Relaxed structures: InAl5As6

Films of InAl5As6 with (100) faces were cut to different thicknesses. Each has the bulk's composition, and bare surfaces. Indices refer to the conventional cell of the ordered crystal (C2). On the cubic axes of the simpler crystal in which Al and In aren't told apart, (100) is of the type {110}. The in-plane lattice was held at the bulk's, and all atoms relaxed.

InAl5As6 (C2), relaxed in PBEsol:
{"group": "C2", "cell": {"a": 12.826, "b": 5.736, "c": 8.121, "beta": 108.42}, "sites": [["Al", "2b", 0, 0.3322, 0.5], ["Al", "4c", 0.1669, 0.8335, 0.8297], ["Al", "4c", 0.1685, 0.8328, 0.338], ["As", "4c", 0.0012, 0.0704, 0.2619], ["As", "4c", 0.1665, 0.5804, 0.5826], ["As", "4c", 0.1749, 0.5996, 0.0879], ["In", "2a", 0, 0.3346, 0]]}

InAl5As6 (C2), relaxed in r2SCAN+D4:
{"group": "C2", "cell": {"a": 12.797, "b": 5.725, "c": 8.102, "beta": 108.41}, "sites": [["Al", "2a", 0, 0.3321, 0], ["Al", "4c", 0.1669, 0.8335, 0.3297], ["Al", "4c", 0.1686, 0.8329, 0.838], ["As", "4c", 0.0013, 0.0699, 0.7622], ["As", "4c", 0.1666, 0.5804, 0.0826], ["As", "4c", 0.1752, 0.5999, 0.5881], ["In", "2b", 0, 0.3346, 0.5]]}

The (100) surface of InAl5As6 (C2), 6.1 Å film, relaxed in r2SCAN:
12
Lattice="8.1283 0.0003 0 0.0002 5.745 0 0 0 17.2565" pbc="T T F"
As 6.093 0.599 6.25
As 2.028 0.43 6.418
Al 0.014 1.687 6.965
Al 4.043 1.687 6.965
As 0.082 3.482 8.629
As 3.975 3.482 8.629
Al 2.029 5.021 8.629
In 6.093 5.065 8.629
Al 0.014 1.687 10.293
Al 4.043 1.687 10.293
As 2.028 0.43 10.84
As 6.093 0.599 11.007

The (100) surface of InAl5As6 (C2), 6.1 Å film, relaxed in PBEsol:
12
Lattice="8.1222 0.0004 0 0.0003 5.7355 0 0 0 17.2565" pbc="T T F"
As 6.088 0.581 6.239
As 2.027 0.417 6.403
Al 0.011 1.671 6.994
Al 4.043 1.672 6.994
As 0.084 3.497 8.629
As 3.97 3.497 8.629
Al 2.027 5.052 8.629
In 6.088 5.084 8.629
Al 0.011 1.671 10.263
Al 4.043 1.672 10.263
As 2.027 0.417 10.855
As 6.088 0.581 11.018

The (100) surface of InAl5As6 (C2), 6.1 Å film, relaxed in r2SCAN+D4:
12
Lattice="8.1029 0 0 0 5.7243 0 0 0 17.2565" pbc="T T F"
As 6.073 0.594 6.247
As 2.022 0.424 6.416
Al 0.014 1.682 6.963
Al 4.03 1.682 6.963
As 0.081 3.47 8.629
As 3.963 3.47 8.629
Al 2.022 5.006 8.629
In 6.073 5.052 8.629
Al 0.014 1.682 10.294
Al 4.03 1.682 10.294
As 2.022 0.424 10.841
As 6.073 0.594 11.01

The (100) surface of InAl5As6 (C2), 12.2 Å film, relaxed in r2SCAN:
24
Lattice="8.1283 0.0003 0 0.0002 5.745 0 0 0 23.3408" pbc="T T F"
As 6.089 0.571 6.222
As 2.03 0.359 6.414
Al 0.019 1.581 7.028
Al 4.036 1.585 7.039
In 6.095 4.911 8.48
As 0.086 3.378 8.648
Al 2.026 4.887 8.557
As 3.971 3.387 8.658
As 2.032 0.547 10.63
As 6.087 0.639 10.699
Al 0.017 2.004 10.708
Al 4.037 2.004 10.707
As 8.127 3.511 12.643
Al 2.048 4.876 12.634
Al 6.068 4.877 12.634
As 4.053 3.42 12.712
As 2.115 0.515 14.684
As 5.999 0.506 14.694
Al 4.059 2.015 14.785
In 8.118 2.039 14.862
Al 2.049 4.457 16.303
Al 6.066 4.454 16.314
As 4.056 3.231 16.927
As 8.124 3.444 17.12

The (100) surface of InAl5As6 (C2), 12.2 Å film, relaxed in PBEsol:
24
Lattice="8.1222 0.0004 0 0.0003 5.7355 0 0 0 23.3408" pbc="T T F"
As 6.084 0.553 6.216
As 2.028 0.345 6.398
Al 0.017 1.559 7.062
Al 4.035 1.563 7.074
In 6.091 4.91 8.479
Al 2.024 4.894 8.552
As 0.086 3.383 8.658
As 3.968 3.394 8.667
As 2.03 0.553 10.623
As 6.082 0.641 10.69
Al 0.016 2.008 10.713
Al 4.034 2.008 10.712
Al 2.046 4.876 12.63
Al 6.064 4.876 12.628
As 4.051 3.421 12.719
As 8.121 3.509 12.652
As 2.113 0.526 14.674
As 5.995 0.516 14.683
Al 4.057 2.026 14.789
In 8.112 2.042 14.862
Al 2.046 4.43 16.268
Al 6.064 4.427 16.28
As 4.053 3.213 16.943
As 8.119 3.421 17.126

The (100) surface of InAl5As6 (C2), 12.2 Å film, relaxed in r2SCAN+D4:
24
Lattice="8.1029 0 0 0 5.7243 0 0 0 23.3408" pbc="T T F"
As 6.07 0.566 6.227
As 2.023 0.352 6.419
Al 0.019 1.576 7.036
Al 4.023 1.58 7.046
In 6.076 4.896 8.486
Al 2.02 4.872 8.563
As 0.086 3.366 8.657
As 3.958 3.375 8.667
As 2.026 0.545 10.632
As 6.068 0.637 10.701
Al 0.017 1.997 10.712
Al 4.024 1.997 10.711
As 8.101 3.499 12.64
Al 2.042 4.859 12.631
Al 6.049 4.859 12.63
As 4.04 3.408 12.71
As 2.108 0.513 14.675
As 5.98 0.504 14.684
Al 4.046 2.01 14.778
In 8.093 2.034 14.855
Al 2.043 4.442 16.295
Al 6.047 4.439 16.306
As 4.043 3.215 16.922
As 8.099 3.428 17.115

The (100) surface of InAl5As6 (C2), 18.3 Å film, relaxed in r2SCAN:
36
Lattice="8.1283 0.0003 0 0.0002 5.745 0 0 0 29.4251" pbc="T T F"
As 6.087 0.535 6.224
As 2.032 0.327 6.415
Al 0.019 1.55 7.016
Al 4.036 1.557 7.035
In 6.095 4.886 8.49
As 0.086 3.35 8.628
Al 2.027 4.86 8.561
As 3.971 3.36 8.653
As 2.032 0.516 10.64
As 6.087 0.608 10.714
Al 0.017 1.975 10.682
Al 4.037 1.97 10.695
As 8.126 3.51 12.591
As 4.052 3.396 12.691
Al 2.057 4.849 12.657
Al 6.059 4.85 12.662
As 2.12 0.457 14.707
As 5.994 0.458 14.719
Al 4.057 1.963 14.713
In 8.121 1.975 14.713
As 4.061 3.396 16.734
As 8.116 3.51 16.835
Al 6.057 4.85 16.769
Al 2.055 4.85 16.764
As 2.027 0.608 18.712
Al 4.076 1.97 18.731
Al 8.097 1.975 18.744
As 6.081 0.516 18.786
As 4.143 3.36 20.773
As 8.027 3.351 20.798
In 2.019 4.886 20.936
Al 6.087 4.861 20.864
Al 4.077 1.557 22.391
Al 8.094 1.551 22.41
As 6.081 0.327 23.011
As 2.027 0.535 23.201

The (100) surface of InAl5As6 (C2), 18.3 Å film, relaxed in PBEsol:
36
Lattice="8.1222 0.0004 0 0.0003 5.7355 0 0 0 29.4251" pbc="T T F"
As 6.081 0.513 6.223
As 2.031 0.31 6.404
Al 0.016 1.526 7.051
Al 4.035 1.534 7.072
In 6.091 4.884 8.497
As 0.086 3.354 8.638
Al 2.024 4.865 8.563
As 3.968 3.365 8.663
As 2.03 0.52 10.639
As 6.082 0.609 10.712
Al 0.016 1.976 10.687
Al 4.034 1.972 10.698
As 8.12 3.507 12.598
As 4.049 3.395 12.696
Al 2.056 4.847 12.658
Al 6.053 4.846 12.663
As 2.116 0.463 14.708
As 5.992 0.463 14.718
Al 4.054 1.965 14.713
In 8.115 1.976 14.713
As 4.059 3.394 16.73
As 8.11 3.507 16.828
Al 2.054 4.845 16.763
Al 6.052 4.847 16.768
As 2.025 0.608 18.713
Al 4.073 1.972 18.728
Al 8.091 1.976 18.739
As 6.078 0.52 18.786
As 4.139 3.365 20.763
As 8.022 3.354 20.788
In 2.016 4.884 20.929
Al 6.084 4.865 20.863
Al 4.072 1.533 22.354
Al 8.091 1.526 22.375
As 6.077 0.31 23.022
As 2.026 0.513 23.203

The (100) surface of InAl5As6 (C2), 18.3 Å film, relaxed in r2SCAN+D4:
36
Lattice="8.1029 0 0 0 5.7243 0 0 0 29.4251" pbc="T T F"
As 6.068 0.529 6.239
As 2.026 0.32 6.43
Al 0.019 1.545 7.032
Al 4.024 1.552 7.052
In 6.076 4.871 8.507
As 0.086 3.338 8.646
Al 2.02 4.845 8.578
As 3.959 3.348 8.671
As 2.026 0.514 10.652
As 6.068 0.606 10.727
Al 0.017 1.968 10.695
Al 4.024 1.963 10.707
As 8.101 3.498 12.597
As 4.039 3.384 12.698
Al 2.05 4.832 12.663
Al 6.039 4.832 12.668
As 2.113 0.456 14.707
As 5.975 0.456 14.719
Al 4.044 1.957 14.713
In 8.095 1.968 14.713
As 4.049 3.384 16.728
As 8.09 3.498 16.828
Al 2.049 4.832 16.758
Al 6.038 4.832 16.763
As 2.02 0.606 18.699
Al 4.064 1.963 18.719
Al 8.071 1.968 18.731
As 6.062 0.514 18.774
As 4.129 3.348 20.754
As 8.002 3.338 20.779
Al 6.068 4.845 20.848
In 2.012 4.871 20.919
Al 8.069 1.545 22.394
Al 4.065 1.552 22.374
As 6.062 0.32 22.996
As 2.02 0.529 23.187
